Relaxed structures from a DFT study of W on Si's site in Si2ON2 (Cmc21)

They can include metastable forms and reference structures, such as a clean host or a free molecule. Learned potentials proposed many of the starting structures, and made any amorphous part.

A periodic cell (N64O32Si63W, charge +2), relaxed in r2SCAN:
160
Lattice="-8.8846 0 9.712 8.8846 0 9.712 -8.8846 11.0019 0" pbc="T T T"
N -6.371 7.538 0.756
Si -2.919 1.933 2.45
Si -1.574 4.67 2.425
Si -6.003 7.396 2.44
Si -7.314 10.146 2.507
O -8.893 9.865 2.609
O -4.435 7.092 2.682
N -1.953 0.692 3.166
N 1.947 0.689 3.169
N -2.513 3.439 3.181
N -6.951 6.178 3.184
N -6.374 8.917 3.193
Si -1.582 0.832 4.843
Si -6.01 3.595 4.821
Si 1.563 0.833 4.868
Si -2.869 3.591 4.856
Si -7.319 6.324 4.859
Si -1.569 6.336 4.853
Si -11.752 9.08 4.858
Si -5.999 9.067 4.877
O -0.006 1.157 5.072
O -4.445 3.908 5.113
O -8.884 6.66 5.116
O -4.436 9.416 5.111
N -6.364 2.065 5.568
N -2.496 2.075 5.603
N 2.492 2.074 5.601
N -6.952 4.804 5.608
N -1.94 4.826 5.606
N -6.377 7.555 5.611
N -2.507 7.568 5.607
N -10.827 10.325 5.602
N -6.948 10.315 5.594
Si -5.923 1.977 7.197
Si -2.818 1.927 7.279
Si 2.845 1.921 7.281
Si -7.342 4.667 7.274
Si -1.566 4.685 7.276
Si 1.564 4.672 7.281
Si -11.745 7.423 7.285
Si -6.013 7.408 7.285
Si -2.876 7.412 7.278
Si -10.452 10.168 7.275
Si -7.319 10.162 7.275
Si -1.605 10.177 7.286
O -4.404 1.601 7.539
O 4.415 1.596 7.514
O -8.898 4.311 7.547
O -0.002 4.354 7.53
O -4.444 7.081 7.54
O -8.886 9.824 7.511
N -6.866 0.652 7.921
N -1.92 0.678 8.035
N 1.924 0.675 8.024
N -2.473 3.433 8.034
N 2.481 3.428 8.03
N -10.826 6.179 8.04
N -6.945 6.16 8.039
N -1.94 6.185 8.04
N 1.943 6.18 8.036
N -11.388 8.938 8.036
N -6.391 8.922 8.024
N -2.498 8.922 8.038
N -6.408 3.398 8.05
Si -1.557 0.827 9.711
Si 1.572 0.825 9.702
Si 7.088 0.825 9.708
W -7.324 0.877 9.683
Si -2.811 3.585 9.707
Si 2.844 3.583 9.703
Si 5.957 3.613 9.705
Si -5.947 3.687 9.687
Si -10.468 6.324 9.714
Si -7.329 6.338 9.708
Si -1.564 6.337 9.711
Si 1.554 6.313 9.705
Si -14.842 8.981 9.673
Si -11.733 9.081 9.711
Si -6.029 9.074 9.698
Si -2.897 9.05 9.705
O -4.389 3.953 9.922
O 4.399 3.983 9.941
O -13.324 9.424 9.949
O -4.458 9.398 9.944
O -9.067 1.236 9.982
O 0.006 1.167 9.966
O -8.896 6.645 9.967
O 0.001 6.705 9.954
N -6.953 10.314 10.449
N -6.277 2.147 10.527
N -2.496 2.067 10.464
N 2.515 2.061 10.451
N 6.244 2.081 10.468
N -10.838 4.811 10.464
N -6.938 4.822 10.468
N -1.903 4.823 10.47
N 1.894 4.806 10.459
N -11.394 7.569 10.466
N -6.388 7.562 10.454
N -2.508 7.561 10.469
N -15.796 10.267 10.486
N -10.824 10.324 10.468
N -1.987 10.313 10.463
Si -2.824 1.924 12.145
Si 2.855 1.919 12.129
Si -7.317 4.679 12.147
Si 1.553 4.67 12.137
Si -11.746 7.422 12.144
Si -6.012 7.417 12.125
Si -2.875 7.415 12.144
Si -10.445 10.166 12.14
Si -7.319 10.163 12.12
Si -1.605 10.178 12.136
Si -5.946 1.943 12.248
Si -1.566 4.681 12.151
O -4.399 1.564 12.414
O 4.412 1.58 12.444
O -8.883 4.319 12.368
O -0.005 4.34 12.427
O -4.445 7.081 12.385
O -8.881 9.811 12.381
N -1.902 0.684 12.894
N 1.912 0.682 12.871
N -6.369 3.45 12.914
N -2.506 3.441 12.892
N 2.5 3.438 12.872
N -10.81 6.185 12.889
N -6.952 6.187 12.887
N -1.939 6.188 12.901
N -11.391 8.939 12.893
N -6.369 8.933 12.868
N -2.502 8.931 12.895
Si 1.564 0.825 14.538
Si -5.993 9.064 14.53
Si -1.561 0.831 14.572
Si -6.012 3.6 14.595
Si -2.868 3.586 14.567
Si -7.322 6.335 14.559
Si -1.571 6.33 14.575
Si -11.75 9.078 14.567
O -4.439 3.91 14.828
O -8.885 6.673 14.823
O -4.44 9.417 14.817
O 0.01 1.161 14.855
N -2.503 2.068 15.312
N -6.95 4.831 15.324
N -1.938 4.818 15.326
N -6.373 7.566 15.306
N -2.501 7.572 15.324
N -10.812 10.317 15.322
N -6.959 10.294 15.275
Si -7.333 10.076 16.91
Si -2.91 1.939 16.973
Si -1.585 4.667 17.001
Si -6.002 7.386 16.969
O -4.436 7.101 17.251
O -8.89 9.931 17.296
N -2.011 0.681 17.744
N -6.396 8.908 17.734
N -2.529 3.434 17.75

A periodic cell (N64O32Si63W, atomic moments summing to 1.8 μB), relaxed in r2SCAN:
160
Lattice="-8.8846 0 9.712 8.8846 0 9.712 -8.8846 11.0019 0" pbc="T T T"
N -6.334 7.519 0.742
Si -2.965 1.941 2.45
Si -1.574 4.67 2.415
Si -6.001 7.411 2.425
Si -7.299 10.155 2.424
O -4.429 7.096 2.693
O -8.892 9.903 2.683
N -1.98 0.711 3.16
N 1.977 0.681 3.159
N -2.523 3.449 3.171
N -6.938 6.181 3.179
N -6.39 8.913 3.191
Si -1.58 0.846 4.83
Si 1.574 0.824 4.832
Si -6.011 3.583 4.833
Si -2.872 3.599 4.849
Si -1.565 6.343 4.843
Si -11.754 9.093 4.847
Si -7.309 6.323 4.854
Si -6.011 9.071 4.857
O 0 1.149 5.051
O -4.443 3.928 5.094
O -8.878 6.658 5.103
O -4.442 9.41 5.106
N -6.353 2.062 5.566
N -2.479 2.093 5.6
N 2.482 2.069 5.599
N -6.948 4.807 5.606
N -1.942 4.836 5.599
N -6.379 7.56 5.609
N -2.496 7.578 5.602
N -10.836 10.341 5.598
N -6.944 10.318 5.597
Si -5.973 1.922 7.237
Si -2.832 1.942 7.274
Si 2.837 1.92 7.273
Si -7.321 4.657 7.279
Si -1.565 4.693 7.269
Si 1.568 4.675 7.272
Si -11.745 7.43 7.277
Si -6.015 7.415 7.281
Si -2.869 7.428 7.275
Si -10.458 10.183 7.271
Si -7.318 10.168 7.27
Si -1.585 10.191 7.291
O -4.403 1.642 7.514
O 4.41 1.613 7.503
O -8.894 4.326 7.53
O 0 4.365 7.512
O -4.44 7.099 7.529
O -8.889 9.84 7.506
N -6.857 0.631 7.89
N -1.924 0.692 8.033
N 1.926 0.675 8.031
N -6.39 3.412 8.042
N -2.452 3.44 8.034
N 2.46 3.419 8.031
N -10.821 6.188 8.035
N -6.946 6.171 8.031
N -1.938 6.195 8.034
N 1.955 6.171 8.029
N -11.382 8.942 8.029
N -6.39 8.93 8.026
N -2.497 8.935 8.035
Si -1.572 0.839 9.71
Si 1.571 0.829 9.707
Si 7.07 0.887 9.725
W -7.486 0.972 9.722
Si -5.928 3.649 9.696
Si -2.819 3.61 9.701
Si 2.824 3.592 9.701
Si 5.917 3.62 9.702
Si -10.465 6.325 9.71
Si -7.318 6.329 9.704
Si 1.573 6.326 9.7
Si -1.551 6.351 9.704
Si -14.894 9.034 9.686
Si -11.754 9.086 9.702
Si -6.021 9.081 9.699
Si -2.878 9.077 9.704
O -4.371 4.049 9.885
O 4.367 4.055 9.907
O 0.013 6.723 9.934
O -13.328 9.405 9.926
O -4.449 9.411 9.942
O 0.001 1.168 9.966
O -9.237 1.524 10.048
O -8.891 6.637 9.964
N -6.384 7.569 10.448
N -2.506 2.086 10.466
N 2.519 2.065 10.459
N 6.076 2.072 10.456
N -6.181 2.171 10.526
N -10.852 4.809 10.457
N -6.923 4.829 10.459
N -1.88 4.834 10.464
N 1.861 4.801 10.454
N -11.385 7.576 10.462
N -2.495 7.578 10.462
N -15.843 10.208 10.469
N -10.834 10.332 10.463
N -6.949 10.318 10.454
N -1.974 10.341 10.458
Si 2.832 1.923 12.147
Si -7.305 4.665 12.131
Si -1.563 4.695 12.146
Si 1.552 4.68 12.138
Si -11.747 7.431 12.138
Si -6.011 7.417 12.119
Si -2.867 7.437 12.136
Si -10.45 10.176 12.134
Si -7.322 10.163 12.127
Si -1.583 10.203 12.132
Si -5.935 1.938 12.192
Si -2.833 1.936 12.152
O -8.883 4.335 12.359
O -0.007 4.354 12.438
O -4.438 7.093 12.372
O -8.887 9.802 12.365
O -4.383 1.585 12.491
O 4.379 1.59 12.517
N -1.887 0.697 12.888
N 1.887 0.683 12.875
N -6.369 3.445 12.912
N 2.486 3.444 12.877
N -2.497 3.457 12.891
N -10.807 6.191 12.88
N -6.946 6.182 12.877
N -1.938 6.203 12.894
N -11.391 8.948 12.891
N -6.37 8.93 12.864
N -2.5 8.95 12.884
Si -6.008 9.063 14.536
Si -1.555 0.838 14.572
Si 1.57 0.818 14.561
Si -6.015 3.586 14.579
Si -2.87 3.593 14.564
Si -7.31 6.327 14.55
Si -1.566 6.34 14.569
Si -11.754 9.091 14.566
O -4.442 3.907 14.831
O -8.878 6.667 14.807
O -4.444 9.409 14.802
O 0.009 1.17 14.854
N -2.497 2.079 15.312
N -6.947 4.822 15.315
N -1.944 4.83 15.324
N -6.363 7.551 15.296
N -2.489 7.586 15.316
N -10.822 10.33 15.323
N -6.979 10.274 15.262
Si -7.301 10.134 16.946
Si -2.908 1.942 16.973
Si -1.581 4.671 17
Si -6.002 7.399 16.971
O -4.429 7.087 17.225
O -8.888 9.912 17.268
N -2.537 3.443 17.749
N -6.395 8.895 17.724
N -2.029 0.683 17.75

A periodic cell (N64O32Si63W, charge -2, atomic moments summing to 1.6 μB), relaxed in r2SCAN:
160
Lattice="-8.8846 0 9.712 8.8846 0 9.712 -8.8846 11.0019 0" pbc="T T T"
Si -2.847 3.516 0.006
N -6.376 7.583 0.74
Si -2.875 1.89 2.404
Si -1.566 4.653 2.416
Si -6.029 7.464 2.414
Si -7.34 10.223 2.375
O -4.459 7.109 2.678
O -8.897 9.864 2.761
N -1.98 0.648 3.191
N 1.985 0.698 3.188
N -2.478 3.4 3.174
N -6.94 6.206 3.177
N -6.405 8.961 3.175
Si -1.577 0.806 4.847
Si 1.578 0.837 4.837
Si -2.853 3.554 4.843
Si -1.576 6.314 4.846
Si -6.034 9.097 4.838
Si -2.882 9.063 4.85
Si -5.994 3.588 4.854
Si -7.31 6.337 4.851
Si -11.756 9.059 4.86
O -0.004 1.139 5.087
O -4.417 3.912 5.086
O -8.889 6.641 5.097
O -4.452 9.391 5.096
N -2.496 2.049 5.61
N -6.368 2.086 5.594
N 2.473 2.084 5.625
N -6.91 4.839 5.606
N -1.926 4.797 5.6
N -2.513 7.546 5.603
N -6.407 7.59 5.609
N -10.832 10.302 5.618
N -6.942 10.336 5.618
Si -6.039 1.917 7.298
Si -2.882 1.906 7.28
Si 2.852 1.934 7.289
Si -7.286 4.675 7.285
Si -1.562 4.653 7.274
Si 1.582 4.69 7.289
Si -11.765 7.405 7.291
Si -6.032 7.434 7.279
Si -2.882 7.397 7.28
Si -1.59 10.145 7.279
Si -10.472 10.159 7.292
Si -7.324 10.187 7.282
O -4.449 1.594 7.514
O 4.419 1.609 7.525
O -8.868 4.372 7.462
O 0.012 4.353 7.526
O -4.461 7.087 7.513
O -8.895 9.847 7.534
N -7.031 0.722 7.945
N -1.962 0.664 8.047
N 1.915 0.698 8.046
N -2.455 3.398 8.035
N 2.494 3.445 8.047
N -6.325 3.469 8.031
N -10.842 6.161 8.042
N -6.957 6.201 8.038
N -1.953 6.155 8.034
N 1.942 6.198 8.038
N -11.395 8.917 8.046
N -6.399 8.946 8.036
N -2.515 8.896 8.038
Si -1.607 0.82 9.721
Si 1.547 0.841 9.719
Si 7.427 0.75 9.725
Si -5.909 3.622 9.72
Si -2.836 3.592 9.704
Si 2.878 3.585 9.717
Si -10.479 6.304 9.718
Si -7.319 6.323 9.717
Si -1.562 6.31 9.707
Si 1.584 6.352 9.713
Si -2.892 9.044 9.714
Si -11.801 9.076 9.716
Si -6.042 9.086 9.711
Si -14.975 9.156 9.72
W -7.913 1.292 9.771
O -8.76 2.814 9.863
O 4.454 3.874 9.947
O -4.354 4.112 9.868
O 0.004 6.67 9.943
O -4.467 9.372 9.947
O -0.031 1.155 9.967
O -8.902 6.621 9.96
O -13.364 9.418 9.953
N -15.949 10.315 10.441
N 6.35 1.995 10.451
N -6.08 2.142 10.488
N -2.541 2.065 10.476
N 2.475 2.081 10.473
N -10.872 4.811 10.477
N -1.857 4.787 10.466
N 1.953 4.833 10.465
N -6.867 4.858 10.484
N -2.526 7.519 10.459
N -11.402 7.562 10.461
N -6.424 7.59 10.471
N -10.85 10.308 10.471
N -6.955 10.335 10.469
N -1.995 10.252 10.494
Si -5.951 1.939 12.135
Si 2.862 1.931 12.145
Si -7.293 4.672 12.134
Si -1.541 4.662 12.148
Si 1.595 4.693 12.141
Si -11.77 7.409 12.135
Si -6.024 7.427 12.136
Si -2.876 7.402 12.138
Si -1.576 10.148 12.143
Si -10.459 10.161 12.14
Si -7.315 10.183 12.146
Si -2.864 1.915 12.166
O 4.428 1.597 12.396
O 0.029 4.35 12.412
O -8.874 4.395 12.397
O -4.452 7.088 12.378
O -8.884 9.826 12.372
O -4.4 1.599 12.554
N -1.911 0.674 12.891
N 1.923 0.697 12.896
N -6.382 3.445 12.918
N -2.468 3.427 12.903
N 2.52 3.452 12.889
N -10.847 6.165 12.89
N -6.943 6.194 12.9
N -1.946 6.166 12.897
N -11.386 8.917 12.89
N -6.375 8.944 12.887
N -2.498 8.898 12.907
Si -1.57 0.81 14.575
Si 1.576 0.837 14.586
Si -6.019 3.583 14.576
Si -2.87 3.559 14.575
Si -7.313 6.335 14.568
Si -1.576 6.31 14.573
Si -6.023 9.085 14.568
O -0.003 1.154 14.819
O -4.44 3.896 14.824
O -8.891 6.652 14.809
O -4.443 9.39 14.813
N -2.506 2.047 15.326
N -6.932 4.834 15.332
N -1.951 4.804 15.326
N -2.503 7.549 15.331
N -6.392 7.576 15.322
N -10.838 10.296 15.309
N -6.955 10.312 15.3
Si -2.876 1.886 17.009
Si -1.566 4.648 16.999
Si -6.027 7.456 17.003
Si -7.339 10.21 16.999
O -4.455 7.098 17.237
O -8.906 9.784 17.179
N -2.015 0.616 17.748
N -2.489 3.405 17.747
N -6.396 8.96 17.74

A periodic cell (N64O32Si63W, charge -3, atomic moments summing to 2.5 μB), relaxed in r2SCAN:
160
Lattice="-8.8846 0 9.712 8.8846 0 9.712 -8.8846 11.0019 0" pbc="T T T"
N -6.36 7.578 0.747
Si -2.868 1.913 2.394
Si -6.034 7.45 2.422
Si -7.313 10.188 2.399
Si -1.62 4.702 2.454
O -4.461 7.148 2.671
O -8.885 9.888 2.754
N 2.059 0.643 3.187
N -1.964 0.683 3.187
N -2.526 3.427 3.177
N -6.927 6.19 3.195
N -6.421 8.924 3.201
Si -1.554 0.829 4.841
Si 1.615 0.838 4.826
Si -5.993 3.577 4.878
Si -2.858 3.576 4.855
Si -7.299 6.327 4.871
Si -1.557 6.34 4.85
Si -11.745 9.084 4.856
Si -6.028 9.082 4.857
O 0.025 1.147 5.05
O -4.422 3.922 5.122
O -8.876 6.643 5.112
O -4.448 9.393 5.091
N -6.349 2.071 5.605
N -2.475 2.069 5.611
N 2.493 2.09 5.616
N -6.922 4.824 5.626
N -1.93 4.821 5.606
N -6.394 7.576 5.63
N -2.497 7.576 5.614
N -10.813 10.325 5.616
N -6.928 10.333 5.625
Si -6.039 1.892 7.319
Si -2.871 1.921 7.281
Si 2.865 1.948 7.276
Si -10.442 4.669 7.291
Si -7.275 4.67 7.318
Si -1.55 4.678 7.273
Si 1.593 4.702 7.267
Si -11.751 7.426 7.292
Si -6.024 7.425 7.307
Si -2.871 7.426 7.285
Si -10.451 10.181 7.289
Si -7.298 10.19 7.292
Si -1.576 10.169 7.275
O -4.434 1.586 7.511
O 4.437 1.631 7.522
O -8.865 4.354 7.516
O 0.02 4.377 7.538
O -4.445 7.095 7.52
O -8.876 9.864 7.538
N -7.051 0.729 7.987
N -1.941 0.684 8.047
N 1.946 0.701 8.046
N -6.312 3.447 8.03
N -2.441 3.417 8.033
N 2.495 3.45 8.045
N -10.822 6.183 8.048
N -1.941 6.18 8.038
N 1.972 6.195 8.042
N -11.372 8.939 8.046
N -6.381 8.945 8.048
N -2.511 8.929 8.037
N -6.94 6.191 8.067
Si -1.582 0.843 9.72
Si 1.577 0.836 9.72
Si 7.497 0.821 9.696
Si -11.736 3.548 9.721
Si -5.854 3.598 9.708
Si -2.814 3.625 9.702
Si 2.878 3.59 9.712
Si -10.449 6.328 9.728
Si -1.537 6.345 9.704
Si 1.604 6.35 9.707
Si -14.944 9.143 9.713
Si -11.772 9.093 9.716
Si -6.015 9.066 9.73
Si -2.864 9.089 9.716
O -4.325 4.172 9.843
Si -7.292 6.291 9.774
W -7.841 1.212 9.947
O 4.452 3.912 9.944
O 0.031 6.691 9.934
O -0.003 1.161 9.96
O -8.879 6.638 9.969
O -13.338 9.416 9.953
O -4.442 9.392 9.951
N 6.366 2.035 10.442
N -6.93 4.761 10.423
N -5.908 2.097 10.463
N -2.505 2.097 10.476
N 2.493 2.086 10.476
N -10.84 4.823 10.482
N -1.833 4.821 10.464
N 1.955 4.832 10.474
N -11.382 7.582 10.47
N -6.377 7.568 10.476
N -2.475 7.566 10.461
N -15.907 10.294 10.463
N -10.832 10.334 10.473
N -6.93 10.333 10.47
N -1.962 10.31 10.479
O -8.413 2.702 11.112
Si -7.643 3.999 11.82
Si -5.86 1.883 12.127
Si -1.522 4.691 12.147
Si -2.853 7.438 12.134
Si -11.776 7.452 12.142
Si -10.422 10.181 12.141
Si -1.561 10.187 12.131
Si -2.809 1.936 12.167
Si 2.871 1.928 12.151
Si 1.608 4.684 12.151
Si -6.02 7.383 12.173
Si -7.281 10.174 12.153
O 4.438 1.581 12.382
O 0.042 4.349 12.424
O -4.409 7.127 12.358
O -8.858 9.809 12.361
O -4.323 1.566 12.594
O -8.95 4.601 12.579
N -1.836 0.706 12.885
N 1.917 0.706 12.897
N -6.438 3.34 12.886
N 2.538 3.45 12.903
N -2.452 3.457 12.897
N -10.923 6.2 12.919
N -6.897 6.202 12.894
N -1.911 6.197 12.893
N -2.473 8.936 12.905
N -11.382 8.961 12.891
N -6.316 8.974 12.882
Si -6.056 3.604 14.515
Si -7.297 6.328 14.48
Si -1.547 0.839 14.58
Si 1.591 0.83 14.594
Si -2.884 3.586 14.563
Si -1.566 6.331 14.574
Si -11.755 9.084 14.566
Si -6.012 9.077 14.57
O -4.46 3.906 14.758
O -8.882 6.668 14.813
O -4.427 9.403 14.836
O 0.017 1.171 14.855
N -2.498 2.078 15.317
N -6.944 4.831 15.319
N -1.954 4.826 15.331
N -6.395 7.58 15.33
N -2.48 7.576 15.333
N -10.837 10.328 15.305
N -6.939 10.316 15.315
Si -2.86 1.908 17.002
Si -6.022 7.461 16.988
Si -7.336 10.221 17.016
O -4.439 7.121 17.24
O -8.903 9.775 17.168
N -1.98 0.65 17.732
N -6.389 8.961 17.747
N -2.48 3.427 17.753

A periodic cell (N64O32Si63W, charge -1, atomic moments summing to 0.8 μB), relaxed in r2SCAN:
160
Lattice="-8.8846 0 9.712 8.8846 0 9.712 -8.8846 11.0019 0" pbc="T T T"
N -6.389 7.605 0.734
Si -2.865 1.909 2.412
Si -1.572 4.67 2.419
Si -6.029 7.471 2.406
Si -7.335 10.225 2.368
O -4.459 7.118 2.67
O -8.893 9.874 2.734
N -1.961 0.671 3.195
N 1.941 0.707 3.2
N -2.484 3.421 3.178
N -6.947 6.213 3.164
N -6.399 8.974 3.163
Si -5.996 3.606 4.823
Si -2.858 3.576 4.846
Si -7.311 6.349 4.838
Si -1.578 6.332 4.85
Si -6.034 9.104 4.832
Si -1.58 0.825 4.858
Si 1.562 0.842 4.86
Si -11.755 9.076 4.855
O -0.012 1.165 5.116
O -4.426 3.927 5.082
O -8.888 6.654 5.087
O -4.455 9.41 5.09
N -6.367 2.094 5.558
N -2.513 2.065 5.611
N 2.491 2.084 5.621
N -6.911 4.844 5.591
N -1.93 4.815 5.605
N -6.399 7.594 5.598
N -2.51 7.568 5.605
N -10.833 10.317 5.616
N -6.95 10.336 5.615
Si -6.031 1.937 7.236
Si -2.891 1.918 7.281
Si 2.881 1.933 7.287
Si -7.3 4.695 7.264
Si -1.569 4.669 7.279
Si 1.576 4.691 7.292
Si -11.765 7.424 7.284
Si -6.021 7.443 7.269
Si -2.877 7.421 7.281
Si -10.47 10.173 7.289
Si -7.321 10.191 7.282
Si -1.585 10.163 7.279
O -8.879 4.423 7.438
O -4.467 1.585 7.52
O 4.45 1.589 7.531
O 0.004 4.351 7.538
O -4.452 7.1 7.513
O -8.894 9.863 7.538
N -7.052 0.707 7.86
N -1.965 0.681 8.042
N 1.934 0.701 8.036
N -6.367 3.45 8.031
N -2.497 3.425 8.033
N 2.517 3.452 8.035
N -10.846 6.183 8.038
N -6.939 6.202 8.031
N -1.95 6.177 8.034
N 1.934 6.208 8.031
N -11.4 8.935 8.04
N -6.391 8.949 8.03
N -2.516 8.926 8.038
O -8.96 2.602 9.299
W -7.835 1.291 9.573
Si -1.591 0.826 9.714
Si 1.56 0.846 9.707
Si 7.469 0.8 9.746
Si -11.715 3.54 9.712
Si -5.988 3.631 9.722
Si -2.855 3.583 9.709
Si 2.893 3.593 9.708
Si -10.478 6.33 9.71
Si -1.571 6.33 9.708
Si -7.326 6.353 9.701
Si 1.58 6.361 9.706
Si -11.8 9.088 9.711
Si -6.024 9.096 9.703
Si -2.877 9.081 9.715
Si -14.972 9.171 9.713
O -4.415 3.957 9.939
O -8.902 6.666 9.942
O -13.364 9.434 9.946
O -0.017 1.159 9.952
O 4.47 3.868 9.964
O -0.001 6.66 9.95
O -4.453 9.402 9.953
N -15.929 10.363 10.429
N 6.414 2.029 10.467
N -2.515 2.07 10.47
N 2.487 2.086 10.456
N -10.841 4.824 10.467
N -1.919 4.813 10.462
N 1.964 4.844 10.45
N -6.918 4.869 10.471
N -11.407 7.575 10.461
N -6.404 7.592 10.458
N -2.516 7.555 10.46
N -10.846 10.319 10.466
N -6.951 10.336 10.455
N -1.962 10.294 10.488
N -6.359 2.171 10.557
Si 2.87 1.939 12.125
Si -7.303 4.69 12.14
Si -1.562 4.674 12.14
Si 1.584 4.702 12.121
Si -11.77 7.424 12.135
Si -6.02 7.433 12.126
Si -2.876 7.42 12.135
Si -10.462 10.172 12.136
Si -7.315 10.188 12.128
Si -1.573 10.166 12.146
Si -6.003 1.946 12.19
Si -2.868 1.925 12.15
O -4.431 1.609 12.442
O 4.438 1.609 12.377
O -8.878 4.363 12.374
O 0.014 4.358 12.377
O -4.451 7.092 12.374
O -8.886 9.847 12.37
N -1.935 0.683 12.891
N 1.93 0.703 12.872
N -2.488 3.435 12.899
N -6.381 3.468 12.929
N 2.515 3.462 12.865
N -10.839 6.181 12.889
N -6.952 6.205 12.894
N -1.947 6.181 12.89
N -11.387 8.931 12.891
N -6.373 8.949 12.868
N -2.502 8.92 12.9
Si -6.013 9.084 14.543
Si -1.574 0.826 14.57
Si 1.573 0.839 14.551
Si -6.018 3.598 14.592
Si -2.872 3.575 14.575
Si -7.316 6.346 14.567
Si -1.577 6.329 14.564
Si -11.769 9.082 14.562
O -0.001 1.159 14.805
O -4.441 3.907 14.831
O -8.891 6.666 14.808
O -4.442 9.407 14.804
N -2.497 2.065 15.327
N -6.944 4.842 15.333
N -1.957 4.825 15.316
N -6.387 7.584 15.314
N -2.501 7.568 15.325
N -10.848 10.321 15.316
N -6.958 10.31 15.265
Si -7.346 10.155 16.942
Si -2.85 1.905 17.013
Si -1.582 4.676 16.988
Si -6.021 7.453 16.995
O -4.453 7.102 17.23
O -8.906 9.763 17.158
N -2.51 3.436 17.735
N -6.387 8.966 17.728
N -1.926 0.658 17.761

A periodic cell (N64O32Si63W, charge +1, atomic moments summing to 0.9 μB), relaxed in r2SCAN:
160
Lattice="-8.8846 0 9.712 8.8846 0 9.712 -8.8846 11.0019 0" pbc="T T T"
N -6.349 7.534 0.753
Si -1.573 4.662 2.423
Si -5.998 7.402 2.437
Si -2.938 1.931 2.452
Si -7.305 10.144 2.468
O -4.428 7.09 2.689
O -8.89 9.877 2.651
N -1.962 0.697 3.168
N 1.951 0.687 3.166
N -2.518 3.437 3.182
N -6.94 6.179 3.188
N -6.379 8.915 3.197
Si -1.585 0.833 4.845
Si -6.014 3.584 4.84
Si 1.561 0.829 4.856
Si -2.875 3.585 4.859
Si -7.313 6.323 4.863
Si -1.57 6.33 4.851
Si -11.753 9.08 4.855
Si -6.006 9.068 4.873
O -0.009 1.153 5.073
O -4.447 3.912 5.11
O -8.881 6.657 5.11
O -4.438 9.407 5.11
N -6.371 2.062 5.583
N -2.502 2.072 5.609
N 2.481 2.072 5.607
N -6.948 4.807 5.616
N -1.941 4.821 5.605
N -6.381 7.559 5.618
N -2.506 7.563 5.608
N -10.829 10.324 5.604
N -6.944 10.318 5.601
Si -5.974 1.94 7.238
Si -2.848 1.92 7.284
Si 2.836 1.921 7.284
Si -7.328 4.661 7.286
Si -1.57 4.678 7.277
Si 1.562 4.675 7.286
Si -11.743 7.418 7.285
Si -6.015 7.41 7.291
Si -2.875 7.41 7.28
Si -10.451 10.171 7.276
Si -7.313 10.166 7.28
Si -1.606 10.172 7.286
O -4.427 1.593 7.539
O 4.407 1.608 7.513
O -8.893 4.316 7.541
O -0.004 4.351 7.529
O -4.445 7.079 7.535
O -8.882 9.835 7.515
N -6.93 0.649 7.924
N -1.932 0.678 8.039
N 1.925 0.675 8.037
N -2.474 3.425 8.035
N 2.468 3.425 8.039
N -10.821 6.174 8.041
N -6.947 6.166 8.043
N -1.94 6.181 8.04
N 1.947 6.177 8.04
N -11.369 8.928 8.034
N -6.383 8.928 8.032
N -2.507 8.92 8.038
N -6.396 3.406 8.058
Si -1.567 0.826 9.714
Si 1.57 0.826 9.714
W -7.395 0.921 9.741
Si 7.093 0.859 9.703
Si -2.815 3.592 9.709
Si 2.835 3.585 9.71
Si 5.945 3.608 9.707
Si -5.929 3.661 9.703
Si -10.46 6.317 9.715
Si -7.316 6.329 9.715
Si -1.556 6.341 9.709
Si 1.567 6.321 9.71
Si -14.845 9.011 9.687
Si -11.726 9.074 9.706
Si -6.017 9.077 9.707
Si -2.879 9.066 9.708
O -9.143 1.453 9.888
O -4.374 4.01 9.915
O 4.389 3.999 9.932
O 0.009 6.708 9.949
O -13.304 9.411 9.935
O 0.001 1.162 9.967
O -8.887 6.634 9.971
O -4.445 9.405 9.959
N -2.506 2.069 10.47
N 2.51 2.065 10.466
N 6.174 2.07 10.467
N -6.216 2.163 10.547
N -10.84 4.804 10.463
N -6.922 4.821 10.472
N -1.885 4.822 10.466
N 1.887 4.807 10.465
N -11.379 7.566 10.467
N -6.384 7.566 10.46
N -2.497 7.57 10.468
N -15.776 10.243 10.489
N -10.819 10.319 10.469
N -6.946 10.315 10.461
N -1.953 10.329 10.456
Si 2.842 1.919 12.148
Si -7.31 4.672 12.146
Si -1.561 4.684 12.149
Si 1.557 4.674 12.145
Si -11.742 7.419 12.142
Si -6.01 7.415 12.131
Si -2.869 7.423 12.142
Si -10.443 10.167 12.141
Si -7.317 10.162 12.133
Si -1.591 10.188 12.136
Si -5.943 1.949 12.237
Si -2.831 1.927 12.155
O -8.881 4.32 12.367
O -0.003 4.345 12.429
O -4.44 7.084 12.381
O -8.88 9.808 12.383
O -4.394 1.577 12.47
O 4.397 1.583 12.475
N -1.899 0.685 12.894
N 1.903 0.679 12.885
N -2.499 3.446 12.893
N 2.492 3.438 12.886
N -6.371 3.452 12.928
N -10.809 6.177 12.888
N -6.951 6.184 12.891
N -1.936 6.192 12.899
N -11.387 8.936 12.891
N -6.368 8.93 12.875
N -2.5 8.939 12.89
Si -6.002 9.063 14.544
Si -1.564 0.826 14.576
Si 1.562 0.819 14.559
Si -6.013 3.595 14.599
Si -2.869 3.585 14.567
Si -7.318 6.331 14.564
Si -1.568 6.33 14.574
Si -11.753 9.074 14.565
O -4.44 3.907 14.838
O -8.885 6.662 14.82
O -4.441 9.408 14.814
O 0.003 1.157 14.857
N -2.506 2.068 15.312
N -6.95 4.827 15.33
N -1.939 4.818 15.325
N -6.373 7.559 15.311
N -2.497 7.572 15.323
N -10.824 10.313 15.321
N -6.966 10.285 15.283
Si -7.333 10.102 16.94
Si -2.915 1.936 16.971
Si -1.58 4.662 17
Si -6.002 7.396 16.98
O -4.433 7.095 17.243
O -8.904 9.89 17.279
N -2.042 0.667 17.74
N -6.392 8.909 17.739
N -2.529 3.431 17.752
